Relaxed structures: Cs2KIrH6

In Cs2KIrH6, every Ir atom was replaced by Co, Ru or Rh. Each began in the structure of Cs2KIrH6, and the atoms and the lattice relaxed within its symmetry.

Cs2KIrH6 (Fm-3m), relaxed in LDA (our DFT code):
{"group": "Fm-3m", "cell": {"a": 8.594}, "sites": [["Cs", "8c", 0.25, 0.25, 0.25], ["H", "24e", 0, 0, 0.3046], ["Ir", "4b", 0, 0, 0.5], ["K", "4a", 0, 0, 0]]}

Cs2KIrH6 (Fm-3m), relaxed in r2SCAN+rVV10 (our DFT code):
{"group": "Fm-3m", "cell": {"a": 8.755}, "sites": [["Cs", "8c", 0.25, 0.25, 0.25], ["H", "24e", 0, 0, 0.3075], ["Ir", "4b", 0, 0, 0.5], ["K", "4a", 0, 0, 0]]}

Cs2KCoH6 (Fm-3m), relaxed in PBEsol (VASP):
{"group": "Fm-3m", "cell": {"a": 8.552}, "sites": [["Co", "4b", 0, 0, 0.5], ["Cs", "8c", 0.25, 0.25, 0.25], ["H", "24e", 0, 0, 0.3172], ["K", "4a", 0, 0, 0]]}

Cs2KCoH6 (Fm-3m), relaxed in LDA (our DFT code):
{"group": "Fm-3m", "cell": {"a": 8.395}, "sites": [["Co", "4b", 0, 0, 0.5], ["Cs", "8c", 0.25, 0.25, 0.25], ["H", "24e", 0, 0, 0.3154], ["K", "4a", 0, 0, 0]]}

Cs2KCoH6 (Fm-3m), relaxed in r2SCAN+rVV10 (our DFT code):
{"group": "Fm-3m", "cell": {"a": 8.576}, "sites": [["Co", "4b", 0, 0, 0.5], ["Cs", "8c", 0.25, 0.25, 0.25], ["H", "24e", 0, 0, 0.3167], ["K", "4a", 0, 0, 0]]}

Cs2KCoH6 (Fm-3m), relaxed in HSE06 (our DFT code):
{"group": "Fm-3m", "cell": {"a": 8.687}, "sites": [["Co", "4b", 0, 0, 0.5], ["Cs", "8c", 0.25, 0.25, 0.25], ["H", "24e", 0, 0, 0.3178], ["K", "4a", 0, 0, 0]]}

Cs2KRuH6 (Fm-3m), spin-polarized, relaxed in PBEsol (VASP):
{"group": "Fm-3m", "cell": {"a": 8.801}, "sites": [["Cs", "8c", 0.25, 0.25, 0.25], ["H", "24e", 0, 0, 0.3039], ["K", "4a", 0, 0, 0], ["Ru", "4b", 0, 0, 0.5]]}

Cs2KRuH6 (Fm-3m), spin-polarized, relaxed in LDA (our DFT code):
{"group": "Fm-3m", "cell": {"a": 8.645}, "sites": [["Cs", "8c", 0.25, 0.25, 0.25], ["H", "24e", 0, 0, 0.3014], ["K", "4a", 0, 0, 0], ["Ru", "4b", 0, 0, 0.5]]}

Cs2KRuH6 (Fm-3m), spin-polarized, relaxed in r2SCAN+rVV10 (our DFT code):
{"group": "Fm-3m", "cell": {"a": 8.83}, "sites": [["Cs", "8c", 0.25, 0.25, 0.25], ["H", "24e", 0, 0, 0.3041], ["K", "4a", 0, 0, 0], ["Ru", "4b", 0, 0, 0.5]]}

Cs2KRuH6 (Fm-3m), spin-polarized, relaxed in HSE06 (our DFT code):
{"group": "Fm-3m", "cell": {"a": 8.936}, "sites": [["Cs", "8c", 0.25, 0.25, 0.25], ["H", "24e", 0, 0, 0.3065], ["K", "4a", 0, 0, 0], ["Ru", "4b", 0, 0, 0.5]]}

Cs2KRhH6 (Fm-3m), relaxed in PBEsol (VASP):
{"group": "Fm-3m", "cell": {"a": 8.743}, "sites": [["Cs", "8c", 0.25, 0.25, 0.25], ["H", "24e", 0, 0, 0.3085], ["K", "4a", 0, 0, 0], ["Rh", "4b", 0, 0, 0.5]]}

Cs2KRhH6 (Fm-3m), relaxed in LDA (our DFT code):
{"group": "Fm-3m", "cell": {"a": 8.591}, "sites": [["Cs", "8c", 0.25, 0.25, 0.25], ["H", "24e", 0, 0, 0.3061], ["K", "4a", 0, 0, 0], ["Rh", "4b", 0, 0, 0.5]]}

Cs2KRhH6 (Fm-3m), relaxed in r2SCAN+rVV10 (our DFT code):
{"group": "Fm-3m", "cell": {"a": 8.763}, "sites": [["Cs", "8c", 0.25, 0.25, 0.25], ["H", "24e", 0, 0, 0.3086], ["K", "4a", 0, 0, 0], ["Rh", "4b", 0, 0, 0.5]]}

Cs2KRhH6 (Fm-3m), relaxed in HSE06 (our DFT code):
{"group": "Fm-3m", "cell": {"a": 8.873}, "sites": [["Cs", "8c", 0.25, 0.25, 0.25], ["H", "24e", 0, 0, 0.311], ["K", "4a", 0, 0, 0], ["Rh", "4b", 0, 0, 0.5]]}

Cs2KRhH6 (Fm-3m), relaxed in vdW-DF2 (SIESTA):
{"group": "Fm-3m", "cell": {"a": 9.017}, "sites": [["Cs", "8c", 0.25, 0.25, 0.25], ["H", "24e", 0, 0, 0.307], ["K", "4a", 0, 0, 0], ["Rh", "4b", 0, 0, 0.5]]}
